Relaxed structures: SrAuAs

Films of SrAuAs with (110) faces were cut to different thicknesses. Each has the bulk's composition, and bare surfaces. Indices refer to the conventional cell of the ordered crystal (I41md). The in-plane lattice was held at the bulk's, and all atoms relaxed.

The (110) surface of SrAuAs (I41md), 4.6 Å film, relaxed in r2SCAN (VASP):
9
Lattice="6.237 0 0 -3.1185 7.7412 0 0 0 16.0886" pbc="T T F"
As 3.123 6.438 6.269
Sr -0.106 7.586 6.427
Au -0.295 1.083 6.873
As 4.678 2.854 8.044
Sr 1.559 4.118 8.044
Au -1.559 5.396 8.044
Au 3.414 1.083 9.216
Sr -3.012 7.586 9.661
As -0.004 6.438 9.82

The (110) surface of SrAuAs (I41md), 4.6 Å film, relaxed in PBEsol (Quantum ESPRESSO):
9
Lattice="6.173 0 0 -3.0865 7.687 0 0 0 16.0886" pbc="T T F"
As 3.091 6.383 6.278
Sr -0.09 7.538 6.463
Au -0.26 1.084 6.881
As 4.63 2.837 8.044
Sr 1.543 4.082 8.044
Au -1.543 5.353 8.044
Au 3.346 1.084 9.207
Sr -2.996 7.538 9.626
As -0.005 6.383 9.81

The (110) surface of SrAuAs (I41md), 6.2 Å film, relaxed in r2SCAN (VASP):
12
Lattice="6.237 0 0 -3.1185 7.7412 0 0 0 17.6329" pbc="T T F"
As 3.256 6.446 6.33
Sr 0.03 7.677 6.693
Au -0.091 1.078 6.898
As 4.553 2.709 7.848
Sr 1.577 3.918 7.831
Au -1.529 5.269 8.048
Au 3.149 1.398 9.585
Sr 0.018 0.048 9.802
As -0.125 6.58 9.785
Au 1.468 4.949 10.735
Sr -1.53 3.807 10.94
As 1.697 2.575 11.303

The (110) surface of SrAuAs (I41md), 6.2 Å film, relaxed in PBEsol (Quantum ESPRESSO):
12
Lattice="6.173 0 0 -3.0865 7.687 0 0 0 17.6329" pbc="T T F"
As 3.216 6.382 6.354
Sr 0.03 7.626 6.723
Au -0.075 1.071 6.913
As 4.498 2.702 7.832
Sr 1.552 3.891 7.846
Au -1.504 5.236 8.072
Au 3.126 1.393 9.561
Sr 0.009 0.047 9.787
As -0.132 6.546 9.801
Au 1.468 4.914 10.72
Sr -1.513 3.782 10.91
As 1.672 2.539 11.279

The (110) surface of SrAuAs (I41md), 7.7 Å film, relaxed in r2SCAN (VASP):
15
Lattice="6.237 0 0 -3.1185 7.7412 0 0 0 19.1772" pbc="T T F"
As 3.246 6.542 6.136
Sr 0.026 7.65 6.614
Au -0.136 1.153 6.812
Au -1.752 5.249 7.894
As 4.519 2.692 7.975
Sr 1.466 3.912 8.124
Au 3.118 1.263 9.589
As 0 6.394 9.589
Sr 3.118 7.623 9.589
Sr -1.466 3.912 11.053
As 1.718 2.692 11.202
Au 1.752 5.249 11.283
Au 0.136 1.153 12.365
Sr -0.026 7.65 12.563
As 2.991 6.542 13.042

The (110) surface of SrAuAs (I41md), 7.7 Å film, relaxed in PBEsol (Quantum ESPRESSO):
15
Lattice="6.173 0 0 -3.0865 7.687 0 0 0 19.1772" pbc="T T F"
As 3.206 6.465 6.171
Sr 0.029 7.603 6.653
Au -0.116 1.137 6.829
Au -1.705 5.219 7.94
As 4.472 2.676 7.974
Sr 1.457 3.89 8.133
Au 3.086 1.268 9.589
As 0 6.359 9.589
Sr 3.086 7.584 9.589
Sr -1.457 3.89 11.044
As 1.701 2.676 11.203
Au 1.705 5.219 11.237
Au 0.116 1.137 12.348
Sr -0.029 7.603 12.525
As 2.967 6.465 13.006
